Relaxed structures: Ge7Si5

In Ge7Si5, every Ge atom was replaced by C or Sn. Each began in the structure of Ge7Si5, and the atoms and the lattice relaxed within its symmetry.

Ge7Si5 (Cm), relaxed in r2SCAN (VASP):
{"group": "Cm", "cell": {"a": 17.151, "b": 3.937, "c": 7.876, "beta": 103.29}, "sites": [["Ge", "2a", 0.0814, 0, 0.2888], ["Ge", "2a", 0.0829, 0, 0.7937], ["Ge", "2a", 0.1677, 0.5, 0.3296], ["Ge", "2a", 0.2489, 0.5, 0.6293], ["Ge", "2a", 0.3327, 0, 0.1616], ["Ge", "2a", 0.3349, 0, 0.6718], ["Ge", "2a", 0.4184, 0, 0.4584], ["Si", "2a", 0.0009, 0, 0.5007], ["Si", "2a", 0.1661, 0.5, 0.8373], ["Si", "2a", 0.2497, 0.5, 0.1202], ["Si", "2a", 0.4187, 0, 0.9599], ["Si", "2a", 0.4978, 0.5, 0.9988]]}

Ge7Si5 (Cm), relaxed in AM05 (SIESTA):
{"group": "Cm", "cell": {"a": 17.247, "b": 3.959, "c": 7.92, "beta": 103.29}, "sites": [["Ge", "2a", 0.0814, 0.5, 0.5415], ["Ge", "2a", 0.1649, 0.5, 0.3273], ["Ge", "2a", 0.1672, 0.5, 0.839], ["Ge", "2a", 0.2513, 0, 0.3702], ["Ge", "2a", 0.3323, 0, 0.6711], ["Ge", "2a", 0.4173, 0.5, 0.2059], ["Ge", "2a", 0.4189, 0.5, 0.7119], ["Si", "2a", 0.0025, 0, 0.0014], ["Si", "2a", 0.0811, 0.5, 0.0398], ["Si", "2a", 0.2502, 0, 0.8804], ["Si", "2a", 0.334, 0, 0.1623], ["Si", "2a", 0.4989, 0.5, 0.4992]]}

C7Si5 (Cm), relaxed in PBE (VASP):
{"group": "Cm", "cell": {"a": 13.162, "b": 2.891, "c": 6.358, "beta": 102.43}, "sites": [["C", "2a", 0.0844, 0, 0.7703], ["C", "2a", 0.0969, 0, 0.3208], ["C", "2a", 0.1671, 0.5, 0.3639], ["C", "2a", 0.2505, 0.5, 0.582], ["C", "2a", 0.3223, 0, 0.6127], ["C", "2a", 0.3406, 0, 0.216], ["C", "2a", 0.4032, 0, 0.4586], ["Si", "2a", 0.0286, 0, 0.0171], ["Si", "2a", 0.1729, 0.5, 0.802], ["Si", "2a", 0.2529, 0.5, 0.1621], ["Si", "2a", 0.3854, 0, 0.9437], ["Si", "2a", 0.495, 0.5, 0.5008]]}

C7Si5 (Cm), relaxed in AM05 (SIESTA):
{"group": "Cm", "cell": {"a": 13.123, "b": 2.873, "c": 6.364, "beta": 102.46}, "sites": [["C", "2a", 0.0844, 0, 0.7703], ["C", "2a", 0.0972, 0, 0.3214], ["C", "2a", 0.1664, 0.5, 0.3642], ["C", "2a", 0.2511, 0.5, 0.5816], ["C", "2a", 0.322, 0, 0.6121], ["C", "2a", 0.3412, 0, 0.2165], ["C", "2a", 0.4031, 0, 0.4585], ["Si", "2a", 0.0289, 0, 0.0173], ["Si", "2a", 0.1738, 0.5, 0.8023], ["Si", "2a", 0.2523, 0.5, 0.1618], ["Si", "2a", 0.3842, 0, 0.9429], ["Si", "2a", 0.4954, 0.5, 0.5009]]}

Sn7Si5 (Cm), relaxed in PBE (VASP):
{"group": "Cm", "cell": {"a": 19.01, "b": 4.328, "c": 8.727, "beta": 103.43}, "sites": [["Si", "2a", 0.0046, 0, 0.5049], ["Si", "2a", 0.1644, 0.5, 0.8513], ["Si", "2a", 0.2485, 0.5, 0.1019], ["Si", "2a", 0.4251, 0, 0.9643], ["Si", "2a", 0.4908, 0.5, 0.9967], ["Sn", "2a", 0.0755, 0, 0.2801], ["Sn", "2a", 0.0811, 0, 0.8036], ["Sn", "2a", 0.1716, 0.5, 0.3171], ["Sn", "2a", 0.2442, 0.5, 0.6417], ["Sn", "2a", 0.3318, 0, 0.1444], ["Sn", "2a", 0.34, 0, 0.6868], ["Sn", "2a", 0.4226, 0, 0.4572]]}

Sn7Si5 (Cm), relaxed in AM05 (SIESTA):
{"group": "Cm", "cell": {"a": 18.864, "b": 4.298, "c": 8.657, "beta": 103.41}, "sites": [["Si", "2a", 0.0045, 0, 0.5048], ["Si", "2a", 0.1643, 0.5, 0.8507], ["Si", "2a", 0.2487, 0.5, 0.1024], ["Si", "2a", 0.4252, 0, 0.9645], ["Si", "2a", 0.4907, 0.5, 0.9965], ["Sn", "2a", 0.0757, 0, 0.2801], ["Sn", "2a", 0.0811, 0, 0.8034], ["Sn", "2a", 0.1714, 0.5, 0.3171], ["Sn", "2a", 0.2442, 0.5, 0.6412], ["Sn", "2a", 0.3319, 0, 0.145], ["Sn", "2a", 0.3397, 0, 0.6867], ["Sn", "2a", 0.4224, 0, 0.4575]]}
